Relaxed structures: Ir3Al

Hydrostatic pressure was applied to Ir3Al. The atoms and the lattice relaxed at each pressure.

Ir3Al (I4/mcm), relaxed in r2SCAN (VASP):
{"group": "I4/mcm", "cell": {"a": 5.246, "c": 8.19}, "sites": [["Al", "4b", 0, 0.5, 0.25], ["Ir", "4a", 0, 0, 0.25], ["Ir", "8h", 0.1949, 0.3051, 0.5]]}

Ir3Al (I4/mcm), relaxed in LAK (VASP):
{"group": "I4/mcm", "cell": {"a": 5.278, "c": 8.249}, "sites": [["Al", "4b", 0, 0.5, 0.25], ["Ir", "4a", 0, 0, 0.25], ["Ir", "8h", 0.1934, 0.3066, 0.5]]}

Ir3Al (I4/mcm), relaxed in MS-PBEl (VASP):
{"group": "I4/mcm", "cell": {"a": 5.219, "c": 8.136}, "sites": [["Al", "4b", 0, 0.5, 0.25], ["Ir", "4a", 0, 0, 0.25], ["Ir", "8h", 0.1973, 0.3027, 0.5]]}

Ir3Al (I4/mcm), at 5 GPa, relaxed in r2SCAN (VASP):
{"group": "I4/mcm", "cell": {"a": 5.218, "c": 8.145}, "sites": [["Al", "4b", 0, 0.5, 0.25], ["Ir", "4a", 0, 0, 0.25], ["Ir", "8h", 0.1951, 0.3049, 0.5]]}

Ir3Al (I4/mcm), at 5 GPa, relaxed in PBEsol (VASP):
{"group": "I4/mcm", "cell": {"a": 5.203, "c": 8.105}, "sites": [["Al", "4b", 0, 0.5, 0.25], ["Ir", "4a", 0, 0, 0.25], ["Ir", "8h", 0.1961, 0.3039, 0.5]]}

Ir3Al (I4/mcm), at 5 GPa, relaxed in LAK (VASP):
{"group": "I4/mcm", "cell": {"a": 5.246, "c": 8.2}, "sites": [["Al", "4b", 0, 0.5, 0.25], ["Ir", "4a", 0, 0, 0.25], ["Ir", "8h", 0.1937, 0.3063, 0.5]]}

Ir3Al (I4/mcm), at 10 GPa, relaxed in r2SCAN (VASP):
{"group": "I4/mcm", "cell": {"a": 5.193, "c": 8.105}, "sites": [["Al", "4b", 0, 0.5, 0.25], ["Ir", "4a", 0, 0, 0.25], ["Ir", "8h", 0.1953, 0.3047, 0.5]]}

Ir3Al (I4/mcm), at 10 GPa, relaxed in PBEsol (VASP):
{"group": "I4/mcm", "cell": {"a": 5.178, "c": 8.064}, "sites": [["Al", "4b", 0, 0.5, 0.25], ["Ir", "4a", 0, 0, 0.25], ["Ir", "8h", 0.1962, 0.3038, 0.5]]}

Ir3Al (I4/mcm), at 10 GPa, relaxed in LAK (VASP):
{"group": "I4/mcm", "cell": {"a": 5.217, "c": 8.155}, "sites": [["Al", "4b", 0, 0.5, 0.25], ["Ir", "4a", 0, 0, 0.25], ["Ir", "8h", 0.1939, 0.3061, 0.5]]}

Ir3Al (I4/mcm), at 15 GPa, relaxed in r2SCAN (VASP):
{"group": "I4/mcm", "cell": {"a": 5.169, "c": 8.067}, "sites": [["Al", "4b", 0, 0.5, 0.25], ["Ir", "4a", 0, 0, 0.25], ["Ir", "8h", 0.1954, 0.3046, 0.5]]}

Ir3Al (I4/mcm), at 15 GPa, relaxed in PBEsol (VASP):
{"group": "I4/mcm", "cell": {"a": 5.155, "c": 8.027}, "sites": [["Al", "4b", 0, 0.5, 0.25], ["Ir", "4a", 0, 0, 0.25], ["Ir", "8h", 0.1963, 0.3037, 0.5]]}

Ir3Al (I4/mcm), at 15 GPa, relaxed in LAK (VASP):
{"group": "I4/mcm", "cell": {"a": 5.191, "c": 8.113}, "sites": [["Al", "4b", 0, 0.5, 0.25], ["Ir", "4a", 0, 0, 0.25], ["Ir", "8h", 0.1941, 0.3059, 0.5]]}

Ir3Al (I4/mcm), at 15 GPa, relaxed in MS-PBEl (VASP):
{"group": "I4/mcm", "cell": {"a": 5.146, "c": 8.013}, "sites": [["Al", "4b", 0, 0.5, 0.25], ["Ir", "4a", 0, 0, 0.25], ["Ir", "8h", 0.1975, 0.3025, 0.5]]}
